Crystal record: PdRuSi2 (P21/m)

This crystal was built from PdNiSi2 (P21/m; itself made from NiSi by substitution) by replacing Ni by Ru.

How was it computed?
The DFT code relaxed the cell in PBE, with the DFT code's soft PAW datasets, plane waves to 420 eV, Gaussian smearing of 0.1 eV. A copy was also relaxed with the machine-learned potential PET-OMat-S.

Computing times, on virtual CPUs of a shared Intel Xeon (Granite Rapids) server
Method | k-points | One run
PBE | 7×11×6 | 2.3 min on 1 CPU
r2SCAN+rVV10 | 7×11×6 | 2.4 min on 1 CPU
HSE06 | 4×6×4 | 2.8 min on 2 CPUs
PET-OMat-S | n/a | under 1 s on 1 CPU
One run is the wall time to compute the 8-atom cell from scratch, at fixed geometry with those k-points, plus any analysis of its bands, orbitals and charges, which differs between methods.

Where are the atoms?
The crystal is monoclinic (P21/m). Its primitive cell in extended XYZ format, in Å:
8
Lattice="5.6618 0 0.0257 0 -3.1154 0 -0.0257 0 -6.4676" pbc="T T T"
Si 4.526 -0.779 -2.843
Si 1.11 -2.337 -3.599
Si 1.866 -0.779 -0.343
Si 3.77 -2.337 -6.099
Ru 2.844 -2.337 -1.921
Ru 2.792 -0.779 -4.521
Pd 0.013 -2.337 -1.294
Pd 5.623 -0.779 -5.148

What does the calculation predict?
Property | PBE | PET-OMat-S
Formation energy (eV/atom) | −0.601 | −0.585
Volume per atom (Å³) | 14.26 | 14.27
Bulk modulus (GPa) | n/a | 169

It has no band gap in PBE.

What is known of its stability?
At 0 K, PET-OMat-S finds no imaginary vibration in a supercell of 16 atoms.